Relaxed structures: ZrTiSe4

Biaxial strain was applied to ZrTiSe4 in the (001) plane. Positive strain is tensile. The atoms and the rest of the lattice relaxed, so that the only stress is the imposed one.

ZrTiSe4 (P2/m), relaxed in LDA (CP2K):
{"group": "P2/m", "cell": {"a": 5.907, "b": 3.578, "c": 6.208, "beta": 90.08}, "sites": [["Se", "2m", 0.2592, 0, 0.3459], ["Se", "2n", 0.2682, 0.5, 0.8209], ["Ti", "1f", 0, 0.5, 0.5], ["Zr", "1a", 0, 0, 0]]}

ZrTiSe4 (P2/m), -1% biaxial strain in the (001) plane, relaxed in r2SCAN+D3(BJ) (our DFT code):
{"group": "P2/m", "cell": {"a": 6.027, "b": 3.633, "c": 6.378, "beta": 90.25}, "sites": [["Se", "2m", 0.2516, 0, 0.3455], ["Se", "2n", 0.2604, 0.5, 0.8211], ["Ti", "1f", 0, 0.5, 0.5], ["Zr", "1a", 0, 0, 0]]}

ZrTiSe4 (P2/m), -1% biaxial strain in the (001) plane, relaxed in rVV10 (our DFT code):
{"group": "P2/m", "cell": {"a": 6.043, "b": 3.67, "c": 6.451, "beta": 90.29}, "sites": [["Se", "2m", 0.2558, 0, 0.3452], ["Se", "2n", 0.265, 0.5, 0.8216], ["Ti", "1f", 0, 0.5, 0.5], ["Zr", "1a", 0, 0, 0]]}

ZrTiSe4 (P2/m), -1% biaxial strain in the (001) plane, relaxed in HSE06+D3(BJ) (our DFT code):
{"group": "P2/m", "cell": {"a": 5.799, "b": 3.571, "c": 6.271, "beta": 90.22}, "sites": [["Se", "2m", 0.2619, 0, 0.3459], ["Se", "2n", 0.2717, 0.5, 0.8204], ["Ti", "1f", 0, 0.5, 0.5], ["Zr", "1a", 0, 0, 0]]}

ZrTiSe4 (P2/m), -1% biaxial strain in the (001) plane, relaxed in LDA (CP2K):
{"group": "P2/m", "cell": {"a": 5.848, "b": 3.542, "c": 6.23, "beta": 90.31}, "sites": [["Se", "2m", 0.262, 0, 0.3458], ["Se", "2n", 0.2714, 0.5, 0.8206], ["Ti", "1f", 0, 0.5, 0.5], ["Zr", "1a", 0, 0, 0]]}

ZrTiSe4 (P2/m), -2% biaxial strain in the (001) plane, relaxed in r2SCAN+D3(BJ) (our DFT code):
{"group": "P2/m", "cell": {"a": 5.966, "b": 3.596, "c": 6.4, "beta": 90.46}, "sites": [["Se", "2m", 0.2544, 0, 0.3454], ["Se", "2n", 0.2636, 0.5, 0.8209], ["Ti", "1f", 0, 0.5, 0.5], ["Zr", "1a", 0, 0, 0]]}

ZrTiSe4 (P2/m), -2% biaxial strain in the (001) plane, relaxed in rVV10 (our DFT code):
{"group": "P2/m", "cell": {"a": 5.982, "b": 3.633, "c": 6.48, "beta": 90.51}, "sites": [["Se", "2m", 0.2583, 0, 0.3451], ["Se", "2n", 0.2679, 0.5, 0.8213], ["Ti", "1f", 0, 0.5, 0.5], ["Zr", "1a", 0, 0, 0]]}

ZrTiSe4 (P2/m), -2% biaxial strain in the (001) plane, relaxed in HSE06+D3(BJ) (our DFT code):
{"group": "P2/m", "cell": {"a": 5.741, "b": 3.535, "c": 6.292, "beta": 90.45}, "sites": [["Se", "2m", 0.2645, 0, 0.3458], ["Se", "2n", 0.2747, 0.5, 0.8202], ["Ti", "1f", 0, 0.5, 0.5], ["Zr", "1a", 0, 0, 0]]}

ZrTiSe4 (P2/m), -2% biaxial strain in the (001) plane, relaxed in LDA (CP2K):
{"group": "P2/m", "cell": {"a": 5.789, "b": 3.506, "c": 6.255, "beta": 90.53}, "sites": [["Se", "2m", 0.2647, 0, 0.3457], ["Se", "2n", 0.2745, 0.5, 0.8203], ["Ti", "1f", 0, 0.5, 0.5], ["Zr", "1a", 0, 0, 0]]}

ZrTiSe4 (P2/m), -3% biaxial strain in the (001) plane, relaxed in r2SCAN+D3(BJ) (our DFT code):
{"group": "P2/m", "cell": {"a": 5.906, "b": 3.559, "c": 6.424, "beta": 90.68}, "sites": [["Se", "2m", 0.2571, 0, 0.3452], ["Se", "2n", 0.2666, 0.5, 0.8206], ["Ti", "1f", 0, 0.5, 0.5], ["Zr", "1a", 0, 0, 0]]}

ZrTiSe4 (P2/m), -3% biaxial strain in the (001) plane, relaxed in rVV10 (our DFT code):
{"group": "P2/m", "cell": {"a": 5.921, "b": 3.596, "c": 6.509, "beta": 90.76}, "sites": [["Se", "2m", 0.2607, 0, 0.3451], ["Se", "2n", 0.2708, 0.5, 0.8211], ["Ti", "1f", 0, 0.5, 0.5], ["Zr", "1a", 0, 0, 0]]}

ZrTiSe4 (P2/m), -3% biaxial strain in the (001) plane, relaxed in HSE06+D3(BJ) (our DFT code):
{"group": "P2/m", "cell": {"a": 5.682, "b": 3.499, "c": 6.315, "beta": 90.68}, "sites": [["Se", "2m", 0.2671, 0, 0.3457], ["Se", "2n", 0.2776, 0.5, 0.8199], ["Ti", "1f", 0, 0.5, 0.5], ["Zr", "1a", 0, 0, 0]]}

ZrTiSe4 (P2/m), -3% biaxial strain in the (001) plane, relaxed in LDA (CP2K):
{"group": "P2/m", "cell": {"a": 5.73, "b": 3.471, "c": 6.283, "beta": 90.78}, "sites": [["Se", "2m", 0.2673, 0, 0.3456], ["Se", "2n", 0.2774, 0.5, 0.82], ["Ti", "1f", 0, 0.5, 0.5], ["Zr", "1a", 0, 0, 0]]}

ZrTiSe4 (P2/m), -3% biaxial strain in the (001) plane, other dimensions held, relaxed in r2SCAN+D3(BJ) (our DFT code):
{"group": "P2/m", "cell": {"a": 5.906, "b": 3.559, "c": 6.359, "beta": 90.05}, "sites": [["Se", "2m", 0.2582, 0, 0.3435], ["Se", "2n", 0.2678, 0.5, 0.8189], ["Ti", "1f", 0, 0.5, 0.5], ["Zr", "1a", 0, 0, 0]]}

ZrTiSe4 (P2/m), -3% biaxial strain in the (001) plane, other dimensions held, relaxed in rVV10 (our DFT code):
{"group": "P2/m", "cell": {"a": 5.921, "b": 3.596, "c": 6.425, "beta": 90.07}, "sites": [["Se", "2m", 0.2622, 0, 0.3434], ["Se", "2n", 0.2722, 0.5, 0.8194], ["Ti", "1f", 0, 0.5, 0.5], ["Zr", "1a", 0, 0, 0]]}

ZrTiSe4 (P2/m), -3% biaxial strain in the (001) plane, other dimensions held, relaxed in HSE06+D3(BJ) (our DFT code):
{"group": "P2/m", "cell": {"a": 5.682, "b": 3.499, "c": 6.251, "beta": 90.02}, "sites": [["Se", "2m", 0.2682, 0, 0.3439], ["Se", "2n", 0.2787, 0.5, 0.8181], ["Ti", "1f", 0, 0.5, 0.5], ["Zr", "1a", 0, 0, 0]]}

ZrTiSe4 (P2/m), -3% biaxial strain in the (001) plane, other dimensions held, relaxed in LDA (CP2K):
{"group": "P2/m", "cell": {"a": 5.73, "b": 3.471, "c": 6.207, "beta": 90.08}, "sites": [["Se", "2m", 0.2687, 0, 0.3437], ["Se", "2n", 0.2789, 0.5, 0.8183], ["Ti", "1f", 0, 0.5, 0.5], ["Zr", "1a", 0, 0, 0]]}
